Trigonal PbGe2SeTe2 from first principles

PbGe2SeTe2 was derived from SnGe2SeTe2 (Cm; itself made from GeTe by substitution) by replacing Sn by Pb.

PBEsol: plane-wave DFT (VASP), gave the structure
HSE06@PBE: hybrid DFT (GPAW), at the PBEsol geometry
MACE-MPA-0: machine-learned potential, relaxed for itself
r2SCAN: meta-GGA DFT (GPAW), relaxed for itself

Computing times, on virtual CPUs of a shared Intel Xeon server
Method | k-points | One run
PBEsol (VASP) | 10×10×3 | not given
r2SCAN (GPAW) | 10×10×3 | 3.1 min on 8 CPUs
HSE06@PBE (GPAW) | 6×6×2 | 4.1 min on 2 CPUs
MACE-MPA-0 | n/a | under 1 s on 1 CPU
One run is the wall time to compute the 6-atom cell from scratch, at fixed geometry with those k-points, plus any analysis of its bands, orbitals and charges, which differs between methods.

Spin-orbit coupling is left out of the properties listed below, though the crystal holds Pb and Te.

data_PbGe2SeTe2
_symmetry_space_group_name_H-M 'P3m1'
_symmetry_Int_Tables_number 156
_cell_length_a 4.204
_cell_length_b 4.204
_cell_length_c 10.539
_cell_angle_alpha 90
_cell_angle_beta 90
_cell_angle_gamma 120
loop_
_atom_site_label
_atom_site_fract_x
_atom_site_fract_y
_atom_site_fract_z
Ge1 0 0 0.9909
Ge2 0.6667 0.3333 0.6666
Se1 0.6667 0.3333 0.1497
Pb1 0.3333 0.6667 0.3053
Te1 0 0 0.522
Te2 0.3333 0.6667 0.8445

At 0 K, MACE-MPA-0 finds no imaginary vibration in a supercell of 24 atoms.

Band gap (eV): PBEsol gives 0.47, HSE06@PBE gives 0.80, r2SCAN gives 0.82
Formation energy (eV/atom): PBEsol gives −0.222, MACE-MPA-0 gives −0.243, r2SCAN gives −0.219
Volume per atom (Å³): PBEsol gives 26.89, MACE-MPA-0 gives 29.26, r2SCAN gives 28.58
Bulk modulus (GPa): MACE-MPA-0 gives 29
Harmonic-mean electron mass (m_e): PBEsol gives 0.184, r2SCAN gives 0.228
Harmonic-mean hole mass (m_e): r2SCAN gives 0.25

In PBEsol the gap is direct; the valence edge is mainly Te p and Ge s.